Relaxed structures: C14H12N2O4

Hydrostatic pressure was applied to C14H12N2O4. The atoms and the lattice relaxed at each pressure.

C14H12N2O4 (P-1), at 1.5 GPa, relaxed in r2SCAN+D3(BJ) (our DFT code) (doubtful: two programs disagree under rVV10):
{"group": "P-1", "cell": {"a": 3.68, "b": 8.676, "c": 9.181, "alpha": 108.99, "beta": 93.45, "gamma": 101.96}, "sites": [["C", "2i", 0.0505, 0.4919, 0.2032], ["C", "2i", 0.218, 0.426, 0.3002], ["C", "2i", 0.2436, 0.7585, 0.3827], ["C", "2i", 0.2482, 0.0595, 0.844], ["C", "2i", 0.4101, 0.5324, 0.446], ["C", "2i", 0.4209, 0.7027, 0.4856], ["C", "2i", 0.4214, 0.9667, 0.9261], ["H", "2i", 0.1042, 0.5886, 0.9093], ["H", "2i", 0.1376, 0.2726, 0.8524], ["H", "2i", 0.1898, 0.2921, 0.2626], ["H", "2i", 0.2383, 0.889, 0.4114], ["H", "2i", 0.4078, 0.837, 0.8593], ["H", "2i", 0.4342, 0.2055, 0.4055], ["N", "2i", 0.0624, 0.6555, 0.2435], ["O", "2i", 0.0798, 0.9857, 0.7118], ["O", "2i", 0.2831, 0.2187, 0.922]]}

C14H12N2O4 (P-1), at 1.5 GPa, relaxed in rVV10 (our DFT code) (doubtful: two programs disagree under rVV10):
{"group": "P-1", "cell": {"a": 3.695, "b": 8.734, "c": 9.239, "alpha": 109.52, "beta": 93.75, "gamma": 101.79}, "sites": [["C", "2i", 0.0425, 0.4873, 0.2017], ["C", "2i", 0.2121, 0.4233, 0.2997], ["C", "2i", 0.245, 0.7571, 0.3806], ["C", "2i", 0.2532, 0.0607, 0.8433], ["C", "2i", 0.4095, 0.5317, 0.4456], ["C", "2i", 0.4244, 0.7026, 0.484], ["C", "2i", 0.426, 0.9677, 0.925], ["H", "2i", 0.1167, 0.5947, 0.9107], ["H", "2i", 0.142, 0.2768, 0.8531], ["H", "2i", 0.1812, 0.289, 0.2631], ["H", "2i", 0.242, 0.8881, 0.4086], ["H", "2i", 0.4185, 0.8386, 0.8558], ["H", "2i", 0.4251, 0.2041, 0.4073], ["N", "2i", 0.0578, 0.6519, 0.2412], ["O", "2i", 0.0814, 0.9858, 0.7098], ["O", "2i", 0.2907, 0.2215, 0.9226]]}

C14H12N2O4 (P-1), at 1.5 GPa, relaxed in LDA (CP2K) (doubtful: it relaxed to a cell whose proportions differ from the given one's by over 8%):
{"group": "P-1", "cell": {"a": 3.469, "b": 8.33, "c": 9.656, "alpha": 112.84, "beta": 95.69, "gamma": 98.56}, "sites": [["C", "2i", 0.0083, 0.5389, 0.7935], ["C", "2i", 0.1623, 0.4051, 0.3101], ["C", "2i", 0.2762, 0.7564, 0.3656], ["C", "2i", 0.2833, 0.0768, 0.8518], ["C", "2i", 0.4064, 0.5286, 0.4445], ["C", "2i", 0.4611, 0.7078, 0.4714], ["C", "2i", 0.4658, 0.9752, 0.925], ["H", "2i", 0.0892, 0.2638, 0.2883], ["H", "2i", 0.1094, 0.3142, 0.8431], ["H", "2i", 0.207, 0.6298, 0.9002], ["H", "2i", 0.2899, 0.8938, 0.3794], ["H", "2i", 0.3527, 0.1878, 0.4257], ["H", "2i", 0.473, 0.1517, 0.1506], ["N", "2i", 0.0525, 0.6344, 0.2361], ["O", "2i", 0.098, 0.9918, 0.7179], ["O", "2i", 0.3161, 0.2439, 0.9291]]}

C14H12N2O4 (P-1), at 3 GPa, relaxed in r2SCAN+D3(BJ) (our DFT code):
{"group": "P-1", "cell": {"a": 3.565, "b": 8.309, "c": 9.257, "alpha": 67.88, "beta": 86.77, "gamma": 78.84}, "sites": [["C", "2i", 0.1232, 0.4684, 0.4459], ["C", "2i", 0.2068, 0.0789, 0.1505], ["C", "2i", 0.2139, 0.5863, 0.3007], ["C", "2i", 0.2792, 0.2895, 0.4865], ["C", "2i", 0.4464, 0.5243, 0.2018], ["C", "2i", 0.4734, 0.974, 0.0763], ["C", "2i", 0.484, 0.7648, 0.6155], ["H", "2i", 0.1171, 0.727, 0.2658], ["H", "2i", 0.2084, 0.6953, 0.8304], ["H", "2i", 0.2224, 0.1899, 0.5958], ["H", "2i", 0.3395, 0.8991, 0.5904], ["H", "2i", 0.3809, 0.1543, 0.8475], ["H", "2i", 0.4673, 0.3898, 0.9102], ["N", "2i", 0.4095, 0.6484, 0.7544], ["O", "2i", 0.0799, 0.241, 0.0703], ["O", "2i", 0.1182, 0.9992, 0.2884]]}

C14H12N2O4 (P-1), at 3 GPa, relaxed in rVV10 (our DFT code):
{"group": "P-1", "cell": {"a": 3.59, "b": 8.39, "c": 9.323, "alpha": 67.32, "beta": 86.79, "gamma": 78.65}, "sites": [["C", "2i", 0.1222, 0.4691, 0.4457], ["C", "2i", 0.21, 0.0801, 0.1498], ["C", "2i", 0.2156, 0.5889, 0.3009], ["C", "2i", 0.2736, 0.2898, 0.4849], ["C", "2i", 0.4463, 0.5289, 0.201], ["C", "2i", 0.4763, 0.9751, 0.0766], ["C", "2i", 0.4906, 0.7633, 0.6176], ["H", "2i", 0.1224, 0.7297, 0.2674], ["H", "2i", 0.2134, 0.1888, 0.5935], ["H", "2i", 0.2145, 0.6904, 0.8316], ["H", "2i", 0.3482, 0.8978, 0.5935], ["H", "2i", 0.3726, 0.1522, 0.8453], ["H", "2i", 0.4641, 0.384, 0.9105], ["N", "2i", 0.4137, 0.6446, 0.7563], ["O", "2i", 0.0841, 0.2436, 0.0685], ["O", "2i", 0.1195, 0.9994, 0.2888]]}

C14H12N2O4 (P-1), at 3 GPa, relaxed in LDA (CP2K):
{"group": "P-1", "cell": {"a": 3.399, "b": 8.272, "c": 9.499, "alpha": 112.74, "beta": 93.92, "gamma": 100.02}, "sites": [["C", "2i", 0.0018, 0.5393, 0.7955], ["C", "2i", 0.1683, 0.4041, 0.3079], ["C", "2i", 0.2669, 0.7596, 0.37], ["C", "2i", 0.2888, 0.0779, 0.8514], ["C", "2i", 0.4064, 0.529, 0.4448], ["C", "2i", 0.4534, 0.7103, 0.4751], ["C", "2i", 0.464, 0.9743, 0.9241], ["H", "2i", 0.097, 0.261, 0.2849], ["H", "2i", 0.1098, 0.3148, 0.8419], ["H", "2i", 0.197, 0.631, 0.9041], ["H", "2i", 0.2715, 0.8981, 0.3865], ["H", "2i", 0.3669, 0.184, 0.4195], ["H", "2i", 0.4828, 0.155, 0.1526], ["N", "2i", 0.0526, 0.636, 0.2372], ["O", "2i", 0.1067, 0.9935, 0.7158], ["O", "2i", 0.3231, 0.2458, 0.9304]]}

C14H12N2O4 (P-1), at 6 GPa, relaxed in r2SCAN+D3(BJ) (our DFT code):
{"group": "P-1", "cell": {"a": 3.457, "b": 8.107, "c": 9.114, "alpha": 68.25, "beta": 88.69, "gamma": 80.39}, "sites": [["C", "2i", 0.1225, 0.4676, 0.4462], ["C", "2i", 0.205, 0.0804, 0.1489], ["C", "2i", 0.206, 0.5865, 0.2982], ["C", "2i", 0.2852, 0.2863, 0.4904], ["C", "2i", 0.4385, 0.5229, 0.1998], ["C", "2i", 0.4693, 0.9722, 0.0766], ["C", "2i", 0.4784, 0.7697, 0.6112], ["H", "2i", 0.1054, 0.7293, 0.2614], ["H", "2i", 0.212, 0.6975, 0.8295], ["H", "2i", 0.2346, 0.1862, 0.6023], ["H", "2i", 0.3273, 0.9053, 0.5834], ["H", "2i", 0.3928, 0.1602, 0.8463], ["H", "2i", 0.4775, 0.3909, 0.914], ["N", "2i", 0.4122, 0.6523, 0.7532], ["O", "2i", 0.0799, 0.2449, 0.0661], ["O", "2i", 0.1152, 0.0015, 0.2882]]}

C14H12N2O4 (P-1), at 6 GPa, relaxed in rVV10 (our DFT code):
{"group": "P-1", "cell": {"a": 3.481, "b": 8.185, "c": 9.19, "alpha": 67.76, "beta": 88.69, "gamma": 80.19}, "sites": [["C", "2i", 0.1215, 0.4685, 0.4459], ["C", "2i", 0.2079, 0.5896, 0.2989], ["C", "2i", 0.2093, 0.0814, 0.1486], ["C", "2i", 0.2798, 0.2867, 0.4881], ["C", "2i", 0.4383, 0.5283, 0.1992], ["C", "2i", 0.4733, 0.9734, 0.077], ["C", "2i", 0.4842, 0.7676, 0.614], ["H", "2i", 0.1115, 0.7326, 0.2642], ["H", "2i", 0.2169, 0.6918, 0.8312], ["H", "2i", 0.226, 0.1849, 0.5992], ["H", "2i", 0.3348, 0.9035, 0.5874], ["H", "2i", 0.3822, 0.1578, 0.8443], ["H", "2i", 0.4746, 0.3839, 0.9139], ["N", "2i", 0.4161, 0.6476, 0.7554], ["O", "2i", 0.085, 0.2474, 0.0653], ["O", "2i", 0.1178, 0.0013, 0.2888]]}

C14H12N2O4 (P-1), at 6 GPa, relaxed in LDA (CP2K):
{"group": "P-1", "cell": {"a": 3.301, "b": 8.133, "c": 9.325, "alpha": 66.73, "beta": 88.29, "gamma": 78.8}, "sites": [["C", "2i", 0.1225, 0.4699, 0.4454], ["C", "2i", 0.2126, 0.0798, 0.1479], ["C", "2i", 0.2247, 0.5959, 0.3049], ["C", "2i", 0.2697, 0.2858, 0.4809], ["C", "2i", 0.4524, 0.5371, 0.2025], ["C", "2i", 0.4856, 0.9728, 0.0766], ["C", "2i", 0.4912, 0.7656, 0.6227], ["H", "2i", 0.1474, 0.7419, 0.2795], ["H", "2i", 0.2043, 0.6877, 0.8395], ["H", "2i", 0.2068, 0.1794, 0.59], ["H", "2i", 0.3425, 0.1602, 0.8458], ["H", "2i", 0.3434, 0.9055, 0.6016], ["H", "2i", 0.4497, 0.3708, 0.9086], ["N", "2i", 0.4153, 0.6412, 0.7599], ["O", "2i", 0.0808, 0.2492, 0.0667], ["O", "2i", 0.1164, 0.9969, 0.2854]]}
